Relaxed structures: AgCuIn2S4

Films of AgCuIn2S4 with (100) faces were cut to different thicknesses. Each has the bulk's composition, and bare surfaces. Indices refer to the conventional cell of the ordered crystal (I-42m). On the tetragonal axes of the simpler crystal in which Cu and Ag aren't told apart, (100) is of the type {110}. The in-plane lattice was held at the bulk's, and all atoms relaxed.

The (100) surface of AgCuIn2S4 (I-42m), 5.6 Å film, relaxed in r2SCAN:
16
Lattice="11.292 0 0 0 5.6818 0 0 0 18.4481" pbc="T T F"
S 9.663 1.474 5.968
Cu 0 2.841 5.988
S 1.629 4.208 5.968
Ag 0 0 7.27
In 8.97 2.318 8.071
In 2.322 3.364 8.071
S 1.398 1.376 9.138
S 9.894 4.306 9.138
S 7.044 1.465 9.31
S 4.248 4.217 9.31
In 3.324 0.523 10.377
In 7.968 5.159 10.377
Ag 5.646 2.841 11.178
Cu 5.646 0 12.461
S 4.017 1.367 12.48
S 7.275 4.315 12.48

The (100) surface of AgCuIn2S4 (I-42m), 5.6 Å film, relaxed in PBEsol:
16
Lattice="11.1564 0 0 0 5.6436 0 0 0 18.4481" pbc="T T F"
S 9.617 1.373 6.005
Cu 0 2.822 6.038
S 1.54 4.27 6.005
Ag 0 0 7.475
In 8.929 2.239 8.103
In 2.228 3.405 8.103
S 1.349 1.412 9.198
S 6.928 1.41 9.25
S 4.229 4.234 9.25
S 9.807 4.232 9.198
In 3.351 0.583 10.345
In 7.806 5.061 10.345
Ag 5.578 2.822 10.973
Cu 5.578 0 12.41
S 4.039 1.448 12.443
S 7.118 4.195 12.443

The (100) surface of AgCuIn2S4 (I-42m), 5.6 Å film, relaxed in HSE06:
16
Lattice="11.4352 0 0 0 5.6767 0 0 0 18.4481" pbc="T T F"
Cu 0 2.838 5.95
S 9.764 1.491 5.987
S 1.671 4.186 5.987
Ag 0 0 7.191
In 9.043 2.334 8.069
In 2.392 3.342 8.069
S 1.437 1.374 9.122
S 9.998 4.303 9.122
S 7.155 1.465 9.326
S 4.28 4.212 9.326
In 3.326 0.504 10.379
In 8.11 5.173 10.379
Ag 5.718 2.838 11.257
Cu 5.718 0 12.498
S 4.046 1.348 12.461
S 7.389 4.329 12.461

The (100) surface of AgCuIn2S4 (I-42m), 8.5 Å film, relaxed in r2SCAN:
24
Lattice="11.292 0 0 0 5.6818 0 0 0 21.2699" pbc="T T F"
S 9.855 1.672 6.136
S 1.437 4.01 6.136
Cu 0 2.841 7.369
In 9.128 0.298 7.823
In 2.164 5.384 7.823
Ag 5.646 2.841 8.659
S 1.269 1.615 9.065
S 10.023 4.067 9.065
S 7.165 1.16 9.292
S 4.127 4.522 9.292
Ag 0 0 10.635
Cu 5.646 0 10.635
In 2.798 2.841 10.635
In 8.494 2.841 10.635
S 4.127 1.16 11.978
S 7.165 4.522 11.978
S 10.023 1.615 12.205
S 1.269 4.067 12.205
Ag 5.646 2.841 12.611
In 2.164 0.298 13.447
In 9.128 5.384 13.447
Cu 0 2.841 13.901
S 1.437 1.672 15.134
S 9.855 4.01 15.134

The (100) surface of AgCuIn2S4 (I-42m), 8.5 Å film, relaxed in PBEsol:
24
Lattice="11.1564 0 0 0 5.6436 0 0 0 21.2699" pbc="T T F"
S 9.761 1.674 6.155
S 1.396 3.969 6.155
Cu 0 2.822 7.436
In 9.044 0.306 7.849
In 2.113 5.337 7.849
Ag 5.578 2.822 8.729
S 1.213 1.607 9.077
S 9.943 4.037 9.077
S 7.065 1.135 9.297
S 4.092 4.508 9.297
Ag 0 0 10.635
Cu 5.578 0 10.635
In 2.768 2.822 10.635
In 8.388 2.822 10.635
S 4.092 1.135 11.973
S 7.065 4.508 11.973
S 9.943 1.607 12.192
S 1.213 4.037 12.192
Ag 5.578 2.822 12.541
In 2.113 0.306 13.421
In 9.044 5.337 13.421
Cu 0 2.822 13.834
S 1.396 1.674 15.115
S 9.761 3.969 15.115

The (100) surface of AgCuIn2S4 (I-42m), 8.5 Å film, relaxed in HSE06:
24
Lattice="11.4352 0 0 0 5.6767 0 0 0 21.2699" pbc="T T F"
S 9.885 1.638 6.115
S 1.55 4.039 6.115
Cu 0 2.838 7.177
In 9.24 0.316 7.863
In 2.195 5.36 7.863
Ag 5.718 2.838 8.548
S 1.318 1.6 9.083
S 10.118 4.077 9.083
S 7.266 1.201 9.292
S 4.17 4.476 9.292
Ag 0 0 10.635
Cu 5.718 0 10.635
In 2.832 2.838 10.635
In 8.603 2.838 10.635
S 4.17 1.201 11.978
S 7.266 4.476 11.978
S 10.118 1.6 12.186
S 1.318 4.077 12.186
Ag 5.718 2.838 12.721
In 2.195 0.316 13.407
In 9.24 5.36 13.407
Cu 0 2.838 14.092
S 1.55 1.638 15.155
S 9.885 4.039 15.155

The (100) surface of AgCuIn2S4 (I-42m), 11.3 Å film, relaxed in r2SCAN:
32
Lattice="11.292 0 0 0 5.6818 0 0 0 24.0916" pbc="T T F"
S 9.867 1.636 6.106
S 1.425 4.046 6.106
Cu 0 2.841 7.305
In 9.113 0.329 7.835
In 2.179 5.353 7.835
Ag 5.646 2.841 8.704
S 1.298 1.643 9.016
S 9.994 4.039 9.016
S 7.186 1.163 9.327
S 4.106 4.518 9.327
Ag 0 0 10.472
Cu 5.646 0 10.633
In 2.804 2.785 10.647
In 8.488 2.897 10.647
S 4.334 1.342 11.979
S 6.958 4.34 11.979
S 9.98 1.499 12.113
S 1.312 4.183 12.113
In 8.45 0.056 13.444
In 2.842 5.626 13.444
Cu 0 2.841 13.458
Ag 5.646 2.841 13.62
S 1.54 1.677 14.765
S 9.752 4.004 14.765
S 6.944 1.198 15.076
S 4.348 4.484 15.076
Ag 0 0 15.388
In 3.467 2.512 16.257
In 7.825 3.17 16.257
Cu 5.646 0 16.787
S 4.221 1.205 17.986
S 7.071 4.477 17.986

The (100) surface of AgCuIn2S4 (I-42m), 11.3 Å film, relaxed in PBEsol:
32
Lattice="11.1564 0 0 0 5.6436 0 0 0 24.0916" pbc="T T F"
S 9.779 1.62 6.133
S 1.378 4.024 6.133
Cu 0 2.822 7.369
In 9.024 0.348 7.887
In 2.132 5.296 7.887
Ag 5.578 2.822 8.79
S 1.257 1.65 9.021
S 9.899 3.994 9.021
S 7.08 1.137 9.361
S 4.077 4.507 9.361
Ag 0 0 10.432
Cu 5.578 0 10.677
In 2.778 2.76 10.662
In 8.379 2.884 10.662
S 4.318 1.351 12.011
S 6.838 4.293 12.011
S 9.897 1.471 12.081
S 1.26 4.172 12.081
In 8.356 0.062 13.43
Cu 0 2.822 13.414
In 2.801 5.581 13.43
Ag 5.578 2.822 13.66
S 1.502 1.685 14.73
S 9.655 3.958 14.73
S 6.835 1.172 15.071
S 4.321 4.471 15.071
Ag 0 0 15.301
In 3.446 2.474 16.205
In 7.711 3.17 16.205
Cu 5.578 0 16.722
S 4.201 1.202 17.958
S 6.956 4.442 17.958

The (100) surface of AgCuIn2S4 (I-42m), 14.1 Å film, relaxed in r2SCAN:
40
Lattice="11.292 0 0 0 5.6818 0 0 0 26.9134" pbc="T T F"
S 9.869 1.644 6.103
S 1.423 4.038 6.103
Cu 0 2.841 7.315
In 9.124 0.316 7.82
In 2.168 5.366 7.82
Ag 5.646 2.841 8.664
S 1.281 1.634 9.026
S 10.011 4.048 9.026
S 7.186 1.169 9.294
S 4.106 4.513 9.294
Ag 0 0 10.524
Cu 5.646 0 10.583
In 2.798 2.802 10.631
In 8.494 2.88 10.631
S 4.309 1.313 11.937
S 6.983 4.369 11.937
S 9.956 1.51 12.135
S 1.336 4.171 12.135
In 2.816 0 13.457
In 8.476 0 13.457
Cu 0 2.841 13.457
Ag 5.646 2.841 13.457
S 1.336 1.51 14.778
S 9.956 4.171 14.778
S 6.983 1.313 14.977
S 4.309 4.369 14.977
Cu 5.646 0 16.331
In 8.494 2.802 16.282
In 2.798 2.88 16.282
Ag 0 0 16.389
S 4.106 1.169 17.62
S 7.186 4.513 17.62
S 10.011 1.634 17.887
S 1.281 4.048 17.887
Ag 5.646 2.841 18.249
In 2.168 0.316 19.093
In 9.124 5.366 19.093
Cu 0 2.841 19.598
S 1.423 1.644 20.81
S 9.869 4.038 20.81

The (100) surface of AgCuIn2S4 (I-42m), 14.1 Å film, relaxed in PBEsol:
40
Lattice="11.1564 0 0 0 5.6436 0 0 0 26.9134" pbc="T T F"
S 9.78 1.631 6.138
S 1.376 4.012 6.138
Cu 0 2.822 7.389
In 9.037 0.331 7.875
In 2.119 5.312 7.875
Ag 5.578 2.822 8.755
S 1.233 1.636 9.045
S 9.924 4.008 9.045
S 7.085 1.147 9.331
S 4.072 4.496 9.331
Ag 0 0 10.511
Cu 5.578 0 10.618
In 2.762 2.782 10.656
In 8.395 2.862 10.656
S 4.282 1.309 11.961
S 6.875 4.334 11.961
S 9.877 1.489 12.13
S 1.279 4.155 12.13
In 2.769 0 13.457
In 8.388 0 13.457
Cu 0 2.822 13.457
Ag 5.578 2.822 13.457
S 1.279 1.489 14.784
S 9.877 4.155 14.784
S 6.875 1.309 14.952
S 4.282 4.334 14.952
Cu 5.578 0 16.296
In 8.395 2.782 16.257
In 2.762 2.862 16.257
Ag 0 0 16.403
S 4.072 1.147 17.582
S 7.085 4.496 17.582
S 9.924 1.636 17.868
S 1.233 4.008 17.868
Ag 5.578 2.822 18.158
In 2.119 0.331 19.038
In 9.037 5.312 19.038
Cu 0 2.822 19.524
S 1.376 1.631 20.775
S 9.78 4.012 20.775

The (100) surface of AgCuIn2S4 (I-42m), 14.1 Å film, relaxed in HSE06:
40
Lattice="11.4352 0 0 0 5.6767 0 0 0 26.9134" pbc="T T F"
S 9.887 1.611 6.074
S 1.549 4.065 6.074
Cu 0 2.838 7.088
In 9.232 0.339 7.856
In 2.203 5.337 7.856
Ag 5.718 2.838 8.551
S 1.33 1.609 9.048
S 10.105 4.068 9.048
S 7.285 1.216 9.294
S 4.15 4.461 9.294
Ag 0 0 10.544
Cu 5.718 0 10.588
In 2.834 2.785 10.634
In 8.602 2.891 10.634
S 4.331 1.318 11.95
S 7.104 4.359 11.95
S 10.047 1.505 12.125
S 1.388 4.172 12.125
In 2.848 0 13.457
In 8.587 0 13.457
Cu 0 2.838 13.457
Ag 5.718 2.838 13.457
S 1.388 1.505 14.788
S 10.047 4.172 14.788
S 7.104 1.318 14.963
S 4.331 4.359 14.963
Cu 5.718 0 16.326
In 8.602 2.785 16.279
In 2.834 2.891 16.279
Ag 0 0 16.369
S 4.15 1.216 17.619
S 7.285 4.461 17.619
S 10.105 1.609 17.866
S 1.33 4.068 17.866
Ag 5.718 2.838 18.363
In 2.203 0.339 19.057
In 9.232 5.337 19.057
Cu 0 2.838 19.826
S 1.549 1.611 20.84
S 9.887 4.065 20.84
